Relaxed structures: ZrTiPd2Si4

Biaxial strain was applied to ZrTiPd2Si4 in the (100) plane. Positive strain is tensile. Indices refer to the conventional cell of the ordered crystal (Pm). The atoms and the rest of the lattice relaxed, so that the only stress is the imposed one.

ZrTiPd2Si4 (Pm), -2% biaxial strain in the (100) plane, relaxed in r2SCAN (VASP):
{"group": "Pm", "cell": {"a": 5.109, "b": 3.466, "c": 7.004, "beta": 94.2}, "sites": [["Pd", "1a", 0.6022, 0, 0.6649], ["Pd", "1b", 0.3962, 0.5, 0.3395], ["Si", "1a", 0.1474, 0, 0.5236], ["Si", "1a", 0.3791, 0, 0.0779], ["Si", "1b", 0.6267, 0.5, 0.939], ["Si", "1b", 0.8503, 0.5, 0.4553], ["Ti", "1a", 0.8843, 0, 0.1772], ["Zr", "1b", 0.1139, 0.5, 0.8225]]}

ZrTiPd2Si4 (Pm), -2% biaxial strain in the (100) plane, relaxed in PBEsol (GPAW):
{"group": "Pm", "cell": {"a": 5.123, "b": 3.438, "c": 6.916, "beta": 94.19}, "sites": [["Pd", "1a", 0.6009, 0, 0.6659], ["Pd", "1b", 0.3976, 0.5, 0.3388], ["Si", "1a", 0.15, 0, 0.5218], ["Si", "1a", 0.3776, 0, 0.0778], ["Si", "1b", 0.6283, 0.5, 0.9385], ["Si", "1b", 0.8468, 0.5, 0.4581], ["Ti", "1a", 0.8847, 0, 0.176], ["Zr", "1b", 0.1141, 0.5, 0.8232]]}

ZrTiPd2Si4 (Pm), -1% biaxial strain in the (100) plane, relaxed in r2SCAN (VASP):
{"group": "Pm", "cell": {"a": 5.047, "b": 3.502, "c": 7.076, "beta": 93.87}, "sites": [["Pd", "1a", 0.6067, 0, 0.6637], ["Pd", "1b", 0.3913, 0.5, 0.3386], ["Si", "1a", 0.1466, 0, 0.5255], ["Si", "1a", 0.3776, 0, 0.0775], ["Si", "1b", 0.6281, 0.5, 0.9401], ["Si", "1b", 0.8507, 0.5, 0.4543], ["Ti", "1a", 0.8829, 0, 0.1798], ["Zr", "1b", 0.1162, 0.5, 0.8205]]}

ZrTiPd2Si4 (Pm), -1% biaxial strain in the (100) plane, relaxed in PBEsol (GPAW):
{"group": "Pm", "cell": {"a": 5.06, "b": 3.473, "c": 6.986, "beta": 93.91}, "sites": [["Pd", "1a", 0.6055, 0, 0.6655], ["Pd", "1b", 0.3925, 0.5, 0.338], ["Si", "1a", 0.1493, 0, 0.5237], ["Si", "1a", 0.3762, 0, 0.0774], ["Si", "1b", 0.6298, 0.5, 0.9393], ["Si", "1b", 0.847, 0.5, 0.4567], ["Ti", "1a", 0.8832, 0, 0.1785], ["Zr", "1b", 0.1165, 0.5, 0.8209]]}

ZrTiPd2Si4 (Pm), +1% biaxial strain in the (100) plane, relaxed in r2SCAN (VASP):
{"group": "Pm", "cell": {"a": 4.931, "b": 3.572, "c": 7.219, "beta": 92.98}, "sites": [["Pd", "1a", 0.6169, 0, 0.6605], ["Pd", "1b", 0.3815, 0.5, 0.3365], ["Si", "1a", 0.1457, 0, 0.5281], ["Si", "1a", 0.3736, 0, 0.0757], ["Si", "1b", 0.6314, 0.5, 0.9445], ["Si", "1b", 0.8505, 0.5, 0.4535], ["Ti", "1a", 0.8791, 0, 0.1852], ["Zr", "1b", 0.1213, 0.5, 0.8159]]}

ZrTiPd2Si4 (Pm), +1% biaxial strain in the (100) plane, relaxed in PBEsol (GPAW):
{"group": "Pm", "cell": {"a": 4.938, "b": 3.543, "c": 7.127, "beta": 93.02}, "sites": [["Pd", "1a", 0.6156, 0, 0.665], ["Pd", "1b", 0.3826, 0.5, 0.3348], ["Si", "1a", 0.149, 0, 0.526], ["Si", "1a", 0.3721, 0, 0.0754], ["Si", "1b", 0.6332, 0.5, 0.9429], ["Si", "1b", 0.8465, 0.5, 0.4559], ["Ti", "1a", 0.8789, 0, 0.1839], ["Zr", "1b", 0.122, 0.5, 0.8162]]}

ZrTiPd2Si4 (Pm), +2% biaxial strain in the (100) plane, relaxed in r2SCAN (VASP):
{"group": "Pm", "cell": {"a": 4.875, "b": 3.608, "c": 7.291, "beta": 92.46}, "sites": [["Pd", "1a", 0.6225, 0, 0.6574], ["Pd", "1b", 0.3767, 0.5, 0.3352], ["Si", "1a", 0.1461, 0, 0.5286], ["Si", "1a", 0.371, 0, 0.0745], ["Si", "1b", 0.6331, 0.5, 0.9484], ["Si", "1b", 0.8498, 0.5, 0.454], ["Ti", "1a", 0.8766, 0, 0.1884], ["Zr", "1b", 0.1241, 0.5, 0.8136]]}

ZrTiPd2Si4 (Pm), +2% biaxial strain in the (100) plane, relaxed in PBEsol (GPAW):
{"group": "Pm", "cell": {"a": 4.878, "b": 3.578, "c": 7.198, "beta": 92.45}, "sites": [["Pd", "1a", 0.6213, 0, 0.6646], ["Pd", "1b", 0.3774, 0.5, 0.3327], ["Si", "1a", 0.1497, 0, 0.5265], ["Si", "1a", 0.3696, 0, 0.0737], ["Si", "1b", 0.6352, 0.5, 0.946], ["Si", "1b", 0.8456, 0.5, 0.4561], ["Ti", "1a", 0.8761, 0, 0.1869], ["Zr", "1b", 0.1252, 0.5, 0.8136]]}

ZrTiPd2Si4 (Pm), +2% biaxial strain in the (100) plane, other dimensions held, relaxed in r2SCAN (VASP):
{"group": "Pm", "cell": {"a": 4.988, "b": 3.608, "c": 7.29, "beta": 93.54}, "sites": [["Pd", "1a", 0.6138, 0, 0.6597], ["Pd", "1b", 0.3838, 0.5, 0.3376], ["Si", "1a", 0.145, 0, 0.5284], ["Si", "1a", 0.3756, 0, 0.0767], ["Si", "1b", 0.6299, 0.5, 0.9431], ["Si", "1b", 0.8519, 0.5, 0.4531], ["Ti", "1a", 0.8806, 0, 0.1851], ["Zr", "1b", 0.1195, 0.5, 0.8162]]}

ZrTiPd2Si4 (Pm), +2% biaxial strain in the (100) plane, other dimensions held, relaxed in PBEsol (GPAW):
{"group": "Pm", "cell": {"a": 4.999, "b": 3.578, "c": 7.198, "beta": 93.58}, "sites": [["Pd", "1a", 0.6128, 0, 0.6641], ["Pd", "1b", 0.3845, 0.5, 0.3359], ["Si", "1a", 0.1487, 0, 0.5259], ["Si", "1a", 0.3741, 0, 0.0764], ["Si", "1b", 0.6317, 0.5, 0.9415], ["Si", "1b", 0.8474, 0.5, 0.456], ["Ti", "1a", 0.8805, 0, 0.1839], ["Zr", "1b", 0.1202, 0.5, 0.8164]]}
